Computed properties of Hf2ZrVN4 (Pmm2)

This crystal was built from Hf2ZrTiN4 (Pmm2; itself made from HfN by substitution) by replacing Ti by V.

The geometry is from PBE (VASP, 520 eV cutoff) under symmetry constraints. Values from the machine-learned potential MACE-MPA-0 follow a separate relaxation.

Computing times, on virtual CPUs of a shared server
Method | k-points | One run
PBE (VASP) | 11×8×6 | 3.2 min on 2 CPUs
r2SCAN (VASP) | 11×8×6 | 11 min on 2 CPUs
MACE-MPA-0 | n/a | under 1 s on 1 CPU
One run is the wall time to compute the 8-atom cell from scratch, at fixed geometry with those k-points, plus any analysis of its bands, orbitals and charges, which differs between methods.

The properties listed below are for a state without spin. A further run found that under PBE a magnetic state lies lower, so the missing moment comes from the set-up and isn't that functional's prediction. The density of states is a broadened average over interpolated bands, and can be 20% or more from the value at the Fermi level itself.

The crystal is orthorhombic (Pmm2). Its primitive cell in JSON:
{"lattice_angstrom": [[3.1732, 0.0, 0.0], [0.0, 4.4745, 0.0], [0.0, 0.0, 6.322]], "species": ["N", "N", "N", "N", "V", "Zr", "Hf", "Hf"], "fractional": [[0.0, 0.5, 0.9951], [0.5, 0.0, 0.751], [0.0, 0.5, 0.51], [0.5, 0.0, 0.2521], [0.0, 0.0, 0.4829], [0.5, 0.5, 0.2626], [0.0, 0.0, 0.0051], [0.5, 0.5, 0.7413]]}

Formation energy (eV/atom): PBE gives −1.530, MACE-MPA-0 gives −1.590
Volume per atom (Å³): PBE gives 11.22, MACE-MPA-0 gives 11.29
Bulk modulus (GPa): MACE-MPA-0 gives 248
Density of states at E_F (states/eV per atom): PBE gives 0.47

It has no band gap in PBE.

At 0 K, MACE-MPA-0 finds no imaginary vibration in a supercell of 32 atoms.